Trigonal InSbTe2 from first principles

InSbTe2 was modelled from InBiS2 (R3m) by replacing Bi by Sb, then replacing S by Te.

Structure relaxed by r2SCAN+rVV10 in our DFT code. Also run on that structure: HLE17 (VASP). Relaxed separately: rVV10 (our DFT code).

Computing times, on virtual CPUs of a shared Intel Xeon server
Method | k-points | One run
r2SCAN+rVV10 (our DFT code) | 11×11×11 | 3.8 min on 1 CPU
r2SCAN+rVV10 (VASP) | 11×11×11 | not given
rVV10 (our DFT code) | 11×11×11 | 1.8 min on 1 CPU
SCAN (VASP) | 11×11×11 | not given
HLE17 (VASP) | 11×11×11 | not given
HSE06 (our DFT code) | 10×10×10 | 89 s on 12 CPUs
One run is the wall time to compute the 4-atom cell from scratch, at fixed geometry with those k-points, plus any analysis of its bands, orbitals and charges, which differs between methods.

Spin-orbit coupling is left out of the properties listed below, though the crystal holds Sb and Te. HLE17 is the meta-GGA TPSS with its exchange raised by a quarter and its correlation halved, for band gaps. The density of states is a broadened average over interpolated bands, and can be 20% or more from the value at the Fermi level itself.

Property | Method and value
Band gap (eV) | r2SCAN+rVV10 gives 0.00, rVV10 gives 0.00, HLE17 gives 0.17
Formation energy (eV/atom) | r2SCAN+rVV10 gives −0.153, rVV10 gives −0.155
Volume per atom (Å³) | r2SCAN+rVV10 gives 32.70, rVV10 gives 34.75
Density of states at E_F (states/eV per atom) | r2SCAN+rVV10 gives 0.06, rVV10 gives 0.04
Highest phonon at Γ (cm⁻¹) | rVV10 gives 134

It has no band gap in r2SCAN+rVV10. It has none in HSE06 either.

At 0 K, rVV10 finds no imaginary vibration at the zone centre.

The crystal is trigonal (R3m). Its primitive cell in POSCAR format:
InSbTe2
1.0
-4.3272 0 0
-2.1636 3.7475 0.0006
2.1636 -1.2479 -8.0665
Te In Sb
2 1 1
Direct
0.4053 0.4053 0.2158
0.5886 0.5886 0.7658
0.1733 0.1733 0.5198
0.9999 0.9999 0.9996